Relaxed structures: Ge3Si3N8

The amount of C in Ge3Si3N8 was varied, by putting it in place of one N atom (next to 1 Ge and 2 Si) in cells of 28 and 14 atoms. In each cell the atoms and the lattice relaxed.

C substituting for N (next to 1 Ge and 2 Si) in Ge3Si3N8 (R3), 6.25% C, spin-polarized, relaxed in PBEsol (VASP):
28
Lattice="4.7354 -2.6758 3.8577 -4.7255 -2.6743 3.8465 -0.0037 -5.3999 -3.8872" pbc="T T T"
N 0.016 -5.401 -3.57
N 0.037 -5.38 -0.621
Si 1.175 -6.746 -0.508
Si -1.729 -5.694 -0.459
Si 0.618 -3.714 -0.499
N -2.069 -6.84 0.798
N 2.333 -6.497 0.794
N -0.218 -2.879 0.755
Si 2.95 -3.019 1.433
C 2.329 -9.093 1.84
N -4.387 -5.51 1.845
N 2.08 -1.552 1.872
N 0.001 -5.369 2.261
Ge -1.21 -6.71 2.401
Ge 1.774 -5.745 2.395
Ge -0.566 -3.65 2.376
N -0.285 -8.249 2.696
N 2.67 -4.175 2.672
N -2.399 -3.636 2.676
N 2.097 -6.904 3.804
N -2.404 -6.349 3.771
N 0.301 -2.809 3.785
Ge -0.56 -9.051 4.321
Ge 3.535 -4.033 4.299
Ge -2.939 -3.013 4.336
N -0.035 -5.375 5.131
Si 1.163 -6.686 5.281
Si 0.543 -3.699 5.298

C substituting for N (next to 1 Ge and 2 Si) in Ge3Si3N8 (R3), 12.5% C, spin-polarized, relaxed in PBEsol (VASP):
14
Lattice="4.7871 2.6876 1.9867 -4.7781 2.6897 1.9619 0.0062 -5.3187 1.892" pbc="T T T"
N 0.02 0.003 0.329
N 2.113 -1.508 1.907
C -2.425 -0.974 1.863
N 0.318 2.552 1.901
Ge -0.558 -3.612 2.388
Ge 3.569 1.351 2.441
Ge -2.987 2.35 2.465
N 0 0.024 3.276
Si 1.18 -1.294 3.389
Si -1.756 -0.278 3.434
Si 0.576 1.685 3.422
N -2.064 -1.425 4.676
N 2.367 -0.985 4.693
N -0.247 2.521 4.701
